Relaxed structures: Zr3Co4Ge4

In Zr3Co4Ge4, every Zr atom was replaced by V, Nb, Hf or Ta. Each began in the structure of Zr3Co4Ge4, and the atoms and the lattice relaxed within its symmetry.

Zr3Co4Ge4 (Immm), relaxed in PBEsol (GPAW):
{"group": "Immm", "cell": {"a": 3.811, "b": 6.554, "c": 12.821}, "sites": [["Co", "8l", 0, 0.2999, 0.3229], ["Ge", "4h", 0, 0.1999, 0.5], ["Ge", "4i", 0, 0, 0.2151], ["Zr", "2a", 0, 0, 0], ["Zr", "4j", 0, 0.5, 0.1286]]}

V3Co4Ge4 (Immm), relaxed in PBEsol (GPAW):
{"group": "Immm", "cell": {"a": 3.648, "b": 6.432, "c": 12.015}, "sites": [["Co", "8l", 0, 0.2967, 0.3213], ["Ge", "4h", 0, 0.2002, 0.5], ["Ge", "4i", 0, 0, 0.2134], ["V", "2a", 0, 0, 0], ["V", "4j", 0, 0.5, 0.1232]]}

Hf3Co4Ge4 (Immm), relaxed in PBEsol (GPAW):
{"group": "Immm", "cell": {"a": 3.787, "b": 6.55, "c": 12.745}, "sites": [["Co", "8l", 0, 0.2994, 0.3233], ["Ge", "4h", 0, 0.1996, 0.5], ["Ge", "4i", 0, 0, 0.2152], ["Hf", "2a", 0, 0, 0], ["Hf", "4j", 0, 0.5, 0.1289]]}

Ta3Co4Ge4 (Immm), relaxed in PBEsol (GPAW):
{"group": "Immm", "cell": {"a": 3.749, "b": 6.443, "c": 12.385}, "sites": [["Co", "8l", 0, 0.2966, 0.3221], ["Ge", "4h", 0, 0.2025, 0.5], ["Ge", "4i", 0, 0, 0.2129], ["Ta", "2a", 0, 0, 0], ["Ta", "4j", 0, 0.5, 0.1264]]}
